Relaxed structures: HgSnMgO3

In HgSnMgO3 at 12 GPa, every Sn atom was replaced by Cu or Ge. Each began in the structure of HgSnMgO3, and the atoms and the lattice relaxed at 12 GPa within its symmetry.

HgSnMgO3 (Pmm2), at 12 GPa, relaxed in r2SCAN (VASP):
{"group": "Pmm2", "cell": {"a": 3.195, "b": 14.569, "c": 3.231}, "sites": [["Hg", "2h", 0.5, 0.3398, 0.5583], ["Mg", "1b", 0, 0.5, 0.0574], ["Mg", "1c", 0.5, 0, 0.8953], ["O", "1a", 0, 0, 0.4714], ["O", "1d", 0.5, 0.5, 0.558], ["O", "2g", 0, 0.3601, 0.0547], ["O", "2h", 0.5, 0.1287, 0.9908], ["Sn", "2g", 0, 0.1639, 0.4051]]}

HgCuMgO3 (Pmm2), at 12 GPa, relaxed in r2SCAN (VASP):
{"group": "Pmm2", "cell": {"a": 3.011, "b": 13.849, "c": 3.013}, "sites": [["Cu", "2g", 0, 0.1484, 0.4993], ["Hg", "2h", 0.5, 0.3149, 0.5005], ["Mg", "1b", 0, 0.5, 0.0016], ["Mg", "1c", 0.5, 0, 0.9987], ["O", "1a", 0, 0, 0.4988], ["O", "1d", 0.5, 0.5, 0.5017], ["O", "2g", 0, 0.3523, 0.0005], ["O", "2h", 0.5, 0.147, 0.9994]]}

HgCuMgO3 (Pmm2), at 12 GPa, relaxed in PBEsol (VASP):
{"group": "Pmm2", "cell": {"a": 3.002, "b": 13.768, "c": 3.009}, "sites": [["Cu", "2g", 0, 0.1488, 0.4999], ["Hg", "2h", 0.5, 0.3136, 0.5001], ["Mg", "1b", 0, 0.5, 0.0002], ["Mg", "1c", 0.5, 0, 0.9999], ["O", "1a", 0, 0, 0.4998], ["O", "1d", 0.5, 0.5, 0.5002], ["O", "2g", 0, 0.3517, 0.0001], ["O", "2h", 0.5, 0.1478, 0.9999]]}

HgGeMgO3 (Pmm2), at 12 GPa, relaxed in r2SCAN (VASP):
{"group": "Pmm2", "cell": {"a": 3.096, "b": 13.639, "c": 3.323}, "sites": [["Ge", "2g", 0, 0.1581, 0.3279], ["Hg", "2h", 0.5, 0.3294, 0.6004], ["Mg", "1b", 0, 0.5, 0.0981], ["Mg", "1c", 0.5, 0, 0.8202], ["O", "1a", 0, 0, 0.4301], ["O", "1d", 0.5, 0.5, 0.6016], ["O", "2g", 0, 0.3483, 0.0954], ["O", "2h", 0.5, 0.1337, 0.0013]]}

HgGeMgO3 (Pmm2), at 12 GPa, relaxed in PBEsol (VASP):
{"group": "Pmm2", "cell": {"a": 3.094, "b": 13.595, "c": 3.288}, "sites": [["Ge", "2g", 0, 0.1598, 0.3314], ["Hg", "2h", 0.5, 0.3289, 0.6033], ["Mg", "1b", 0, 0.5, 0.1023], ["Mg", "1c", 0.5, 0, 0.8307], ["O", "1a", 0, 0, 0.4173], ["O", "1d", 0.5, 0.5, 0.6084], ["O", "2g", 0, 0.3474, 0.0991], ["O", "2h", 0.5, 0.137, 0.9868]]}

HgGeMgO3 (Pmm2), at 12 GPa, relaxed in AM05 (SIESTA):
{"group": "Pmm2", "cell": {"a": 3.122, "b": 13.45, "c": 3.279}, "sites": [["Ge", "2g", 0, 0.1634, 0.3249], ["Hg", "2h", 0.5, 0.3277, 0.6165], ["Mg", "1b", 0, 0.5, 0.1181], ["Mg", "1c", 0.5, 0, 0.8372], ["O", "1a", 0, 0, 0.3922], ["O", "1d", 0.5, 0.5, 0.6261], ["O", "2g", 0, 0.3451, 0.1128], ["O", "2h", 0.5, 0.1428, 0.9589]]}
